Relaxed structures from a DFT study of interstitial Pd in Si3N4 (P31c)

They can include metastable forms and reference structures, such as a clean host or a free molecule. Learned potentials proposed many of the starting structures, and made any amorphous part.

A periodic cell (N96PdSi72, charge -2), relaxed in r2SCAN:
169
Lattice="0 13.4278 0 11.6288 6.7139 0 -3.8763 6.7139 -11.2395" pbc="T T T"
Si 3.65 12.866 -11.231
Si 6.364 16.845 -11.228
Si 1.596 17.219 -11.215
Si -0.163 19.531 -11.175
Si 7.523 19.609 -11.22
Si 2.53 23.574 -11.234
Si 5.452 23.956 -11.233
N -2.687 8.829 -11.043
N 1.271 11.319 -11.009
N -2.456 13.403 -11.03
N 5.295 13.382 -11.011
N 1.233 15.533 -10.999
N -2.626 18.007 -11.019
N 5.112 18.033 -11.017
N 1.461 20.094 -10.997
N 5.085 22.268 -11.015
N 2.72 9.327 -9.696
N -1.702 11.093 -9.723
N 2.853 13.116 -9.694
N -1.165 16.018 -9.718
N 6.583 16.034 -9.694
N 2.208 17.813 -9.693
N -1.002 19.786 -9.659
N 6.717 19.848 -9.695
N 6.067 24.531 -9.699
Si 1.322 12.3 -9.588
Si -1.635 12.826 -9.605
Si 6.125 12.839 -9.593
N -0.005 13.41 -9.592
N 7.76 13.416 -9.586
Si 0.316 15.109 -9.584
Si 8.063 15.121 -9.605
Si -2.551 19.005 -9.596
Si 5.197 19.014 -9.585
Si 2.27 19.548 -9.579
N 3.89 20.138 -9.575
Si 4.193 21.839 -9.588
N 0.001 8.939 -8.736
N 3.878 15.657 -8.732
N 7.745 22.373 -8.749
Si -0.212 7.25 -8.409
Si 1.571 9.599 -8.424
Si -1.354 9.981 -8.439
Si 3.654 13.971 -8.415
Si -2.308 16.308 -8.449
Si 5.445 16.313 -8.413
Si 2.523 16.686 -8.414
Si 7.534 20.689 -8.419
Si 6.402 23.41 -8.419
N -2.628 8.816 -8.22
N 1.205 11.284 -8.207
N -2.455 13.439 -8.22
N 5.304 13.445 -8.209
N 1.247 15.526 -8.205
N -2.681 17.992 -8.219
N 5.087 18.002 -8.202
N 1.435 20.16 -8.202
N 5.12 22.255 -8.2
N -1.024 7.016 -6.882
N 2.185 9.031 -6.891
N -1.16 10.802 -6.906
N 6.594 10.81 -6.893
N 2.847 13.727 -6.891
N -1.684 15.738 -6.943
N 6.066 15.739 -6.886
N 2.707 17.526 -6.911
N 6.725 20.447 -6.892
Si 2.244 7.298 -6.776
Si 0.309 11.729 -6.783
Si 8.066 11.729 -6.793
N 0 13.427 -6.79
N 7.755 13.431 -6.79
Si -1.627 14.008 -6.788
Si 6.123 14.003 -6.781
Si 9.075 14.55 -6.784
Si 4.178 18.432 -6.771
N 3.875 20.143 -6.771
Si 5.194 21.264 -6.771
Si 1.315 14.559 -6.747
N 3.878 11.182 -5.968
N -0.009 17.891 -5.887
N 7.761 17.896 -5.946
Si -0.225 6.151 -5.599
Si 2.519 10.172 -5.619
Si 5.447 10.552 -5.612
Si 3.655 12.866 -5.612
Si -1.382 16.829 -5.622
Si 6.411 16.871 -5.612
Si 1.592 17.255 -5.581
Si 9.333 17.259 -5.615
Si 7.534 19.58 -5.619
N 1.408 6.721 -5.395
N 5.099 8.861 -5.392
N 1.23 11.316 -5.398
N 8.997 11.331 -5.419
N 5.3 13.393 -5.412
N 1.211 15.58 -5.39
N 8.967 15.565 -5.402
N 5.155 18.048 -5.413
N 9.174 20.09 -5.427
N -1.412 15.832 -4.238
N 2.464 17.89 -4.219
N -1.057 6.43 -4.084
N 2.722 9.353 -4.088
N 6.04 11.129 -4.07
N 2.875 13.054 -4.099
N 6.618 16.068 -4.081
N 9.946 17.84 -4.086
N 6.732 19.837 -4.091
Si 2.295 6.141 -4.01
N 3.907 6.758 -3.966
Si 4.199 8.444 -3.966
Si 9.044 12.306 -3.986
Si 1.296 12.357 -3.98
N 7.727 13.431 -3.972
N -0.005 13.486 -3.961
Si 8.065 15.128 -3.978
Si 5.195 19.025 -3.974
Si 10.027 19.604 -3.987
Si 6.068 12.88 -3.94
Si 0.344 15.328 -3.835
N 0.004 8.949 -3.119
N 7.704 8.947 -3.092
N 3.906 15.748 -3.142
Si -0.214 7.258 -2.814
Si 7.528 7.258 -2.805
Si 1.572 9.619 -2.816
Si 9.307 9.57 -2.845
Si 6.382 9.997 -2.794
Si 3.449 14.104 -2.796
Si 5.451 16.337 -2.808
Si 2.393 16.704 -2.832
Si 10.281 16.705 -2.816
N 1.721 14.991 -2.694
N 1.437 6.727 -2.614
N 5.098 8.851 -2.562
N 1.194 11.299 -2.598
N 8.936 11.281 -2.605
N 5.231 13.502 -2.594
N 9.004 15.539 -2.593
N 5.156 18.042 -2.572
N 9.164 20.148 -2.588
Pd 0.156 3.907 -2.543
N 6.721 7.007 -1.27
N 2.185 9.02 -1.285
N 6.59 10.809 -1.261
N 10.602 13.736 -1.274
N 6.073 15.745 -1.267
N 10.471 17.5 -1.269
N 2.785 4.068 -1.247
Si 4.219 5 -1.17
N 3.881 6.706 -1.158
Si 2.252 7.28 -1.182
Si 9.988 7.273 -1.163
Si 5.194 7.828 -1.161
N 9.826 8.997 -1.236
Si 0.31 11.712 -1.167
Si 8.058 11.729 -1.17
N 7.739 13.429 -1.168
N 2.912 13.636 -1.153
Si 6.085 14.005 -1.189
Si 9.058 14.547 -1.171
N -0.013 13.401 -1.119
Si 1.391 14.431 -1.116
N 3.902 11.139 -0.263
N 7.759 17.894 -0.298
N -0.029 4.484 -0.247
Si 1.577 3.797 -0.052
Si 2.529 10.135 -0.001

A periodic cell (N96PdSi72, charge -4), relaxed in r2SCAN:
169
Lattice="0 13.4278 0 11.6288 6.7139 0 -3.8763 6.7139 -11.2395" pbc="T T T"
Si 3.627 12.947 -11.201
Si 2.597 23.589 -11.202
N -2.573 18.1 -11.081
Si 5.542 24.007 -11.139
N -2.624 8.862 -11.029
N 1.242 11.296 -11.002
N -2.467 13.396 -11.032
N 1.209 15.564 -11.022
N 5.136 18.029 -11.025
N 1.448 20.114 -11.027
N 4.794 22.276 -10.993
N 5.033 13.835 -10.852
Si 6.099 12.783 -9.829
N -1.694 11.122 -9.715
N 2.771 13.146 -9.679
N -1.169 16.063 -9.722
N 6.625 16.086 -9.699
N 2.174 17.815 -9.694
Si -2.575 19.037 -9.656
N -1.01 19.844 -9.714
N 6.721 19.837 -9.711
N 2.662 9.342 -9.64
Si 1.289 12.301 -9.588
Si -1.65 12.855 -9.599
N -0.027 13.434 -9.597
N 7.748 13.445 -9.613
Si 0.301 15.136 -9.603
Si 8.068 15.119 -9.629
Si 5.189 19.01 -9.598
Si 2.236 19.546 -9.593
N 3.854 20.102 -9.537
Si 4.112 21.824 -9.542
N 5.804 11.089 -9.445
N -0.015 8.952 -8.721
N 3.875 15.68 -8.716
N 7.723 22.389 -8.694
Si 3.703 13.969 -8.468
Si -0.225 7.262 -8.435
Si 1.538 9.622 -8.396
Si -1.365 9.99 -8.441
Si -2.321 16.336 -8.442
Si 5.463 16.3 -8.435
Si 2.523 16.689 -8.424
Si 7.515 20.697 -8.423
N 5.33 13.46 -8.252
Si 6.332 23.402 -8.345
N -2.631 8.825 -8.23
N 1.176 11.301 -8.194
N -2.465 13.46 -8.212
N 1.231 15.547 -8.211
N -2.67 18.021 -8.236
N 5.095 17.998 -8.204
N 1.417 20.161 -8.204
N 5.099 22.184 -8.165
N -1.028 7.012 -6.904
N 2.174 9.028 -6.876
N -1.17 10.817 -6.922
N 2.87 13.737 -6.911
N 6.074 15.732 -6.896
N -1.687 15.752 -6.906
N 2.712 17.524 -6.899
N 6.728 20.424 -6.883
Si 2.244 7.293 -6.781
N 6.632 10.757 -6.811
Si 0.301 11.734 -6.766
Si 8.075 11.718 -6.8
N -0.002 13.437 -6.796
N 7.761 13.412 -6.797
Si -1.635 14.015 -6.778
Si 6.126 13.982 -6.843
Si 1.334 14.542 -6.794
Si 9.06 14.54 -6.811
Si 4.194 18.424 -6.784
Si 5.198 21.23 -6.75
N 3.869 20.123 -6.744
N 7.742 17.902 -5.97
N 3.899 11.183 -5.913
N 0.008 17.9 -5.929
Si -0.224 6.161 -5.623
Si 2.535 10.16 -5.607
Si 5.468 10.53 -5.574
Si 3.682 12.888 -5.633
Si -1.346 16.86 -5.611
Si 6.411 16.856 -5.624
Si 1.576 17.246 -5.62
Si 9.315 17.243 -5.647
Si 7.561 19.583 -5.61
N 1.421 6.689 -5.404
N 5.111 8.835 -5.377
N 1.272 11.333 -5.407
N 9.021 11.322 -5.41
N 5.331 13.4 -5.416
N 1.213 15.563 -5.41
N 8.947 15.558 -5.445
N 5.122 18.014 -5.395
N 9.19 20.125 -5.392
N 9.936 17.808 -4.17
N -1.151 2.606 -4.088
N -1.015 6.408 -4.096
N 2.75 9.317 -4.099
N 6.077 11.124 -4.052
N 2.887 13.168 -4.108
N 6.623 16.06 -4.084
N 2.22 17.845 -4.109
N 6.734 19.83 -4.091
Si 2.256 6.146 -3.98
N 3.893 6.713 -3.962
Si 4.207 8.415 -3.964
Si 9.087 12.301 -3.973
Si 6.157 12.867 -3.983
N 0.03 13.416 -4.021
N 7.786 13.439 -3.986
Si 0.329 15.114 -3.966
Si 8.121 15.155 -3.972
Si 5.21 19.015 -3.974
Si 1.367 12.308 -3.946
Si 10.031 19.509 -3.939
N 0.069 8.961 -3.256
N 7.756 8.939 -3.113
N 3.923 15.694 -3.15
Si 7.552 7.245 -2.791
Si -0.215 7.312 -2.841
Si 1.604 9.645 -2.822
Si 9.352 9.552 -2.765
Si 6.429 9.99 -2.784
Si 3.701 14.006 -2.821
Si 5.492 16.328 -2.794
Si 2.571 16.725 -2.831
Si 10.43 16.853 -2.708
N 1.426 6.727 -2.598
N 5.12 8.853 -2.578
N 1.409 11.316 -2.578
N 8.971 11.269 -2.604
N 5.346 13.481 -2.6
N 1.302 15.593 -2.631
N 9.059 15.602 -2.628
N 5.103 18.014 -2.585
N 9.169 20.144 -2.594
N 2.736 4.108 -1.287
N 6.673 6.998 -1.303
N 2.215 9.015 -1.28
N 9.965 8.98 -1.272
N 6.625 10.819 -1.26
Si 0.066 11.676 -1.257
N 0.11 13.521 -1.338
N 10.587 13.66 -1.325
N 2.925 13.806 -1.284
N 6.07 15.76 -1.257
Si 4.217 5.011 -1.152
N 3.872 6.71 -1.159
Si 2.244 7.283 -1.175
Si 5.184 7.837 -1.172
Si 8.104 11.764 -1.179
N 7.807 13.46 -1.184
Si 6.179 14.025 -1.159
Si 1.356 14.579 -1.208
Si 10.016 7.043 -1.052
Si 9.139 14.694 -1.147
Pd 11.316 16.08 -0.5
N 0.002 4.463 -0.316
N 3.912 11.197 -0.325
N 7.761 17.956 -0.265
N 10.262 18.805 -0.326
Si 1.576 3.825 -0.016
Si 10.271 10.112 -0.03
Si 2.521 10.207 -0.027
Si 5.467 10.537 -0.001
Si 3.661 12.888 -0.019
Si 11.389 12.857 -0.022

A periodic cell (N96PdSi72, charge -3, atomic moments summing to 0.4 μB), relaxed in r2SCAN:
169
Lattice="0 13.4278 0 11.6288 6.7139 0 -3.8763 6.7139 -11.2395" pbc="T T T"
Si 6.334 16.852 -11.189
Si 1.608 17.217 -11.211
Si -0.156 19.532 -11.178
Si 7.521 19.611 -11.207
Si 2.534 23.582 -11.236
Si 5.457 23.964 -11.237
N -2.694 8.827 -11.045
N 1.269 11.318 -11.007
N -2.454 13.402 -11.028
N 5.329 13.381 -11.046
N 1.242 15.532 -10.992
N -2.616 17.992 -11.013
N 5.106 18.065 -10.995
N 1.468 20.095 -10.996
N 5.087 22.274 -11.014
N 2.725 9.336 -9.697
N -1.694 11.091 -9.725
N 2.865 13.118 -9.701
N -1.156 16.014 -9.722
N 6.584 16.04 -9.662
N 2.21 17.814 -9.683
N -0.995 19.784 -9.659
N 6.714 19.866 -9.683
N 6.071 24.535 -9.7
Si 1.332 12.302 -9.59
Si -1.63 12.823 -9.604
Si 6.129 12.85 -9.615
N 0.002 13.408 -9.591
N 7.766 13.419 -9.581
Si 0.325 15.107 -9.574
Si 8.062 15.124 -9.605
Si -2.548 19.006 -9.602
Si 5.195 19.031 -9.567
Si 2.272 19.549 -9.576
N 3.887 20.151 -9.561
Si 4.195 21.848 -9.586
N 7.747 22.377 -8.754
N 0.008 8.939 -8.736
N 3.876 15.661 -8.722
Si -2.305 16.31 -8.461
Si -0.21 7.25 -8.409
Si 1.576 9.603 -8.424
Si -1.348 9.982 -8.441
Si 3.652 13.973 -8.411
Si 5.44 16.317 -8.396
Si 2.518 16.686 -8.399
Si 7.541 20.695 -8.414
Si 6.405 23.416 -8.421
N -2.622 8.817 -8.221
N 1.211 11.287 -8.207
N -2.45 13.439 -8.221
N 5.305 13.449 -8.219
N 1.246 15.524 -8.188
N -2.679 17.994 -8.226
N 5.082 18.009 -8.188
N 1.437 20.159 -8.199
N 5.123 22.26 -8.197
N -1.678 15.739 -6.967
N -1.022 7.02 -6.884
N 2.197 9.029 -6.896
N -1.156 10.8 -6.906
N 6.599 10.812 -6.894
N 2.846 13.73 -6.883
N 6.056 15.738 -6.872
N 2.702 17.517 -6.893
N 6.729 20.452 -6.89
Si 2.246 7.297 -6.773
Si 0.315 11.729 -6.778
Si 8.068 11.738 -6.8
N 0.004 13.425 -6.792
N 7.753 13.437 -6.798
Si -1.62 14.011 -6.785
Si 6.12 14.001 -6.784
Si 9.075 14.549 -6.789
Si 4.169 18.429 -6.754
N 3.877 20.143 -6.764
Si 5.197 21.266 -6.769
Si 1.309 14.571 -6.704
N 3.889 11.18 -5.969
N -0.007 17.899 -5.899
N 7.755 17.893 -5.949
Si -0.223 6.153 -5.599
Si 2.532 10.166 -5.621
Si 5.457 10.553 -5.607
Si 3.656 12.864 -5.607
Si -1.382 16.839 -5.647
Si 6.409 16.87 -5.603
Si 1.573 17.23 -5.56
Si 9.329 17.255 -5.619
Si 7.536 19.58 -5.617
N 1.409 6.73 -5.392
N 5.106 8.862 -5.391
N 1.243 11.299 -5.403
N 9.004 11.354 -5.436
N 5.304 13.387 -5.414
N 8.963 15.562 -5.407
N 5.154 18.048 -5.402
N 9.177 20.074 -5.435
N 1.175 15.572 -5.34
N -1.456 15.839 -4.301
N 2.447 17.891 -4.213
N -1.055 6.438 -4.086
N 2.732 9.347 -4.089
N 6.051 11.127 -4.065
N 2.881 13.043 -4.095
N 6.624 16.072 -4.073
N 9.933 17.819 -4.088
N 6.736 19.844 -4.091
Si 2.297 6.139 -4.01
N 3.91 6.758 -3.962
Si 4.211 8.444 -3.96
Si 1.299 12.343 -3.98
Si 9.048 12.304 -3.988
N -0.007 13.428 -3.983
N 7.73 13.431 -3.975
Si 8.068 15.126 -3.977
Si 5.202 19.03 -3.965
Si 10.029 19.581 -3.991
Si 6.072 12.879 -3.937
Si 0.221 15.297 -3.691
N 3.91 15.759 -3.153
N 0.01 8.939 -3.119
N 7.741 8.954 -3.082
Si -0.207 7.247 -2.809
Si 7.546 7.27 -2.806
Si 1.579 9.607 -2.816
Si 9.39 9.569 -2.826
Si 6.418 9.991 -2.791
Si 3.436 14.121 -2.8
Si 5.449 16.34 -2.806
Si 2.362 16.692 -2.837
Si 10.286 16.695 -2.818
N 1.746 14.978 -2.693
N 1.451 6.74 -2.614
N 5.119 8.85 -2.562
N 1.208 11.282 -2.594
N 8.945 11.291 -2.602
N 5.235 13.509 -2.596
N 9.009 15.532 -2.593
N 5.161 18.046 -2.565
N 9.165 20.128 -2.597
Pd 0.109 3.965 -2.498
N 2.774 4.072 -1.25
N 6.73 7.008 -1.273
N 2.198 9.017 -1.284
N 6.6 10.812 -1.256
N 10.608 13.739 -1.264
N 6.074 15.749 -1.265
N 10.481 17.486 -1.271
Si 4.213 4.998 -1.168
N 3.888 6.708 -1.153
Si 2.26 7.279 -1.178
Si 10.041 7.322 -1.222
Si 5.207 7.827 -1.158
Si 0.321 11.698 -1.164
Si 8.068 11.732 -1.167
N 7.741 13.433 -1.164
Si 6.087 14.008 -1.191
Si 9.061 14.547 -1.167
N 9.712 9.024 -1.145
N 0.011 13.376 -1.095
N 2.921 13.637 -1.149
Si 1.388 14.426 -1.124
N 3.914 11.138 -0.26
N 7.763 17.899 -0.299
N -0.046 4.485 -0.193
Si 1.563 3.796 -0.057
Si 7.558 6.167 -0.003
Si 2.543 10.132 -0.001

A periodic cell (N96PdSi72, charge -1, atomic moments summing to 0.6 μB), relaxed in r2SCAN:
169
Lattice="0 13.4278 0 11.6288 6.7139 0 -3.8763 6.7139 -11.2395" pbc="T T T"
Si -2.286 10.523 -11.214
Si -1.349 16.868 -11.238
Si 6.384 16.853 -11.213
Si 1.568 17.247 -11.238
Si -0.218 19.584 -11.238
Si 7.532 19.608 -11.214
N -2.678 8.836 -11.03
N 1.255 11.317 -11.018
N -2.441 13.398 -11.03
N 5.301 13.39 -11.018
N 1.214 15.56 -11.022
N -2.633 18.017 -11.021
N 5.119 18.036 -11.03
N 1.419 20.121 -11.022
N 5.073 22.277 -11.018
N 2.715 9.33 -9.708
N -1.665 11.107 -9.69
N 2.851 13.119 -9.708
N -1.156 16.041 -9.71
N 6.58 16.023 -9.69
N 2.188 17.827 -9.71
N -1.03 19.83 -9.71
N 6.714 19.854 -9.691
N 6.064 24.534 -9.708
Si 1.32 12.303 -9.596
Si -1.625 12.842 -9.597
Si 6.123 12.84 -9.596
N 0.003 13.426 -9.592
N 7.753 13.42 -9.592
Si 0.317 15.126 -9.601
Si 8.062 15.121 -9.597
Si -2.56 19.012 -9.601
Si 5.192 19.02 -9.597
Si 2.244 19.561 -9.601
N 3.873 20.139 -9.592
Si 4.187 21.84 -9.596
N 0.002 8.948 -8.742
N 3.876 15.66 -8.742
N 7.752 22.377 -8.742
Si -0.222 7.26 -8.438
Si 1.573 9.602 -8.432
Si -1.347 9.98 -8.418
Si 3.657 13.972 -8.432
Si -2.303 16.312 -8.438
Si 5.444 16.312 -8.418
Si 2.527 16.698 -8.438
Si 7.533 20.693 -8.419
Si 6.4 23.41 -8.432
N -2.633 8.825 -8.214
N 1.209 11.289 -8.211
N -2.453 13.443 -8.215
N 5.3 13.444 -8.211
N 1.249 15.538 -8.218
N -2.669 17.999 -8.217
N 5.087 18.003 -8.214
N 1.421 20.162 -8.218
N 5.121 22.251 -8.211
N -1.032 7.015 -6.915
N 2.19 9.024 -6.903
N -1.155 10.799 -6.889
N 6.592 10.807 -6.903
N 2.847 13.727 -6.903
N -1.686 15.734 -6.916
N 6.057 15.736 -6.889
N 2.719 17.521 -6.916
N 6.727 20.45 -6.889
Si 2.243 7.29 -6.793
Si 0.318 11.72 -6.783
Si 8.067 11.718 -6.793
N 0.004 13.423 -6.786
N 7.75 13.42 -6.786
Si -1.628 14.001 -6.787
Si 6.119 14 -6.783
Si 1.32 14.548 -6.793
Si 9.067 14.545 -6.786
Si 4.191 18.439 -6.786
N 3.875 20.141 -6.787
Si 5.193 21.264 -6.783
N 3.877 11.186 -5.941
N 0 17.899 -5.933
N 7.753 17.899 -5.932
Si -0.234 6.166 -5.625
Si 2.532 10.145 -5.621
Si 5.45 10.542 -5.622
Si 3.647 12.871 -5.621
Si -1.349 16.848 -5.626
Si 6.402 16.866 -5.615
Si 9.322 17.246 -5.615
Si 1.585 17.256 -5.626
Si 7.534 19.586 -5.615
N 1.414 6.697 -5.412
N 5.09 8.857 -5.404
N 1.253 11.299 -5.404
N 8.996 11.297 -5.412
N 5.287 13.401 -5.404
N 1.22 15.563 -5.412
N 8.936 15.566 -5.411
N 5.141 18.042 -5.411
N 9.182 20.091 -5.411
N -1.124 6.526 -4.172
N -1.217 15.896 -4.173
N 2.344 17.847 -4.174
N 2.726 9.333 -4.088
N 6.057 11.115 -4.088
N 2.847 13.108 -4.088
N 6.571 16.05 -4.082
N 9.945 17.8 -4.082
N 6.742 19.848 -4.082
Si 2.285 6.145 -4.01
N 3.909 6.733 -3.987
Si 4.208 8.428 -3.97
Si 1.323 12.277 -3.97
Si 9.038 12.327 -4.009
Si 6.099 12.851 -3.97
N 0.004 13.384 -3.987
N 7.717 13.439 -3.987
Si 0.307 15.084 -4.01
Si 8.047 15.132 -3.978
Si 5.209 19.028 -3.978
Si 10.002 19.538 -3.978
N -0.004 8.883 -3.096
N 7.812 8.976 -3.096
N 3.821 15.699 -3.096
Si -0.21 7.138 -2.802
Si 7.561 7.291 -2.813
Si 1.56 9.554 -2.81
Si 9.428 9.671 -2.801
Si 6.449 9.995 -2.81
Si 3.621 14.009 -2.81
Si 5.407 16.324 -2.813
Si 10.29 16.656 -2.813
Si 2.411 16.75 -2.802
Pd 0.001 4.47 -2.578
N 1.511 6.802 -2.627
N 5.158 8.833 -2.596
N 1.199 11.252 -2.595
N 8.855 11.329 -2.626
N 5.273 13.472 -2.596
N 1.264 15.423 -2.627
N 8.979 15.537 -2.591
N 5.094 18.019 -2.59
N 9.186 20.143 -2.59
N 6.746 7.028 -1.279
N 2.203 9.03 -1.267
N 6.58 10.813 -1.267
N 2.847 13.712 -1.267
N 6.042 15.75 -1.279
N 10.47 17.493 -1.279
N 2.735 4.089 -1.244
Si 4.2 5.013 -1.166
N 3.903 6.717 -1.157
Si 2.278 7.302 -1.168
Si 9.998 7.278 -1.167
Si 5.216 7.84 -1.173
N 9.929 9.009 -1.243
Si 0.309 11.698 -1.173
Si 8.039 11.743 -1.167
N -0.007 13.397 -1.157
N 7.733 13.442 -1.157
N 10.594 13.746 -1.244
Si 6.104 14.019 -1.173
Si 1.313 14.511 -1.167
Si 9.061 14.552 -1.167
N 3.877 11.186 -0.305
N 7.753 17.899 -0.311
N 0 4.472 -0.173
Si 7.534 6.159 -0.003
Si 6.401 16.866 -0.003
Si 9.323 17.245 -0.003

A periodic cell (N96PdSi72, charge +1, atomic moments summing to 0.9 μB), relaxed in r2SCAN:
169
Lattice="0 13.4278 0 11.6288 6.7139 0 -3.8763 6.7139 -11.2395" pbc="T T T"
Si -1.353 16.872 -11.23
Si 7.532 19.589 -11.232
Si 5.446 23.962 -11.233
N -2.667 8.85 -11.025
N 1.244 11.311 -11.026
N -2.453 13.405 -11.022
N 5.303 13.401 -11.025
N 1.203 15.562 -11.023
N -2.635 18.027 -11.024
N 5.123 18.031 -11.024
N 1.419 20.121 -11.028
N 5.083 22.274 -11.021
N 2.716 9.332 -9.712
N -1.689 11.113 -9.709
N 2.85 13.121 -9.714
N -1.161 16.047 -9.706
N 6.592 16.047 -9.712
N 2.185 17.826 -9.715
N -1.031 19.834 -9.717
N 6.723 19.837 -9.707
N 6.064 24.54 -9.707
Si 1.319 12.311 -9.609
Si -1.628 12.849 -9.598
Si 6.121 12.847 -9.598
N 0.001 13.429 -9.597
N 7.751 13.428 -9.596
Si 0.313 15.131 -9.597
Si 8.062 15.129 -9.606
Si -2.564 19.02 -9.601
Si 5.193 19.017 -9.598
Si 2.246 19.556 -9.613
N 3.873 20.139 -9.594
Si 4.189 21.838 -9.6
N -0.005 8.947 -8.74
N 3.875 15.666 -8.743
N 7.751 22.377 -8.744
Si 1.563 9.611 -8.459
Si -0.228 7.255 -8.445
Si -1.359 9.986 -8.439
Si 3.654 13.978 -8.437
Si -2.307 16.319 -8.432
Si 5.448 16.316 -8.436
Si 2.525 16.702 -8.438
Si 7.532 20.69 -8.432
Si 6.401 23.413 -8.431
N -2.634 8.828 -8.216
N 1.206 11.292 -8.221
N -2.454 13.445 -8.214
N 5.296 13.449 -8.214
N 1.245 15.545 -8.212
N -2.666 18.007 -8.216
N 5.085 18.003 -8.214
N 1.418 20.156 -8.222
N 5.114 22.258 -8.211
N -1.04 7.002 -6.906
N 2.167 9.026 -6.896
N -1.154 10.802 -6.892
N 6.6 10.804 -6.899
N 2.846 13.732 -6.904
N -1.695 15.74 -6.899
N 6.064 15.741 -6.902
N 2.713 17.529 -6.903
N 6.726 20.449 -6.899
Si 2.262 7.265 -6.819
Si 0.317 11.745 -6.805
Si 8.067 11.726 -6.794
N -0.002 13.434 -6.79
N 7.746 13.425 -6.788
Si -1.634 14.009 -6.792
Si 6.118 14.008 -6.792
Si 9.052 14.546 -6.799
Si 1.318 14.553 -6.792
Si 4.195 18.431 -6.791
N 3.881 20.137 -6.788
Si 5.2 21.264 -6.791
N 3.895 11.202 -5.948
N 0.005 17.888 -5.941
N 7.743 17.907 -5.937
Si -0.248 6.127 -5.627
Si 2.571 10.175 -5.609
Si 5.464 10.538 -5.622
Si 3.661 12.891 -5.627
Si -1.356 16.86 -5.623
Si 6.395 16.866 -5.624
Si 1.578 17.239 -5.626
Si 9.305 17.261 -5.622
Si 7.529 19.596 -5.621
N 1.4 6.719 -5.406
Pd 0.329 8.917 -5.366
N 5.079 8.852 -5.409
N 1.256 11.324 -5.412
N 9.005 11.32 -5.409
N 5.3 13.413 -5.403
N 1.214 15.559 -5.402
N 8.956 15.564 -5.409
N 5.119 18.026 -5.403
N 9.176 20.114 -5.407
N -1.159 2.62 -4.09
N -1.028 6.388 -4.081
N 2.765 9.371 -4.058
N 6.067 11.113 -4.089
N 2.852 13.121 -4.093
N 6.592 16.049 -4.09
N 2.183 17.833 -4.096
N 9.934 17.829 -4.088
N 6.722 19.839 -4.09
Si 2.253 6.131 -3.973
N 3.875 6.717 -3.981
Si 4.215 8.414 -3.971
Si 1.32 12.322 -3.975
Si 9.056 12.297 -3.976
Si 6.118 12.848 -3.979
N -0.001 13.431 -3.978
N 7.749 13.426 -3.977
Si 0.314 15.133 -3.978
Si 8.056 15.125 -3.982
Si 5.195 19.017 -3.98
Si 9.997 19.571 -3.98
N -0.005 8.95 -3.158
N 7.756 8.951 -3.125
N 3.875 15.669 -3.128
Si -0.229 7.232 -2.796
Si 7.531 7.264 -2.81
Si 1.603 9.622 -2.79
Si 9.326 9.603 -2.81
Si 6.409 9.988 -2.808
Si 3.655 13.982 -2.813
Si 5.447 16.32 -2.813
Si 2.525 16.703 -2.812
Si 10.249 16.716 -2.8
N 1.423 6.745 -2.6
N 5.137 8.821 -2.588
N 1.201 11.294 -2.6
N 8.957 11.29 -2.592
N 5.297 13.452 -2.596
N 1.246 15.544 -2.595
N 8.999 15.536 -2.6
N 5.082 18.008 -2.595
N 9.176 20.162 -2.594
N 2.712 4.101 -1.283
N 6.727 7.015 -1.279
N 2.17 9.027 -1.267
N 9.941 9.027 -1.28
N 6.593 10.809 -1.279
N 2.846 13.73 -1.285
N 10.604 13.744 -1.271
N 6.065 15.742 -1.283
N 10.475 17.509 -1.274
Si 4.189 5.013 -1.172
N 3.874 6.716 -1.169
Si 2.246 7.291 -1.163
Si 9.998 7.294 -1.169
Si 5.199 7.832 -1.164
Si 0.312 11.729 -1.166
Si 8.064 11.725 -1.167
N 0 13.427 -1.169
N 7.751 13.428 -1.166
Si 6.12 14.008 -1.173
Si 1.317 14.551 -1.171
Si 9.063 14.55 -1.166
N -0.002 4.478 -0.316
N 3.873 11.186 -0.318
N 7.756 17.901 -0.316
Si 1.569 3.824 -0.005
Si 7.536 6.162 -0.004
Si 10.276 10.155 -0.004
Si 5.446 10.533 -0.007
Si 3.654 12.874 -0.01
Si 6.403 16.87 -0.009
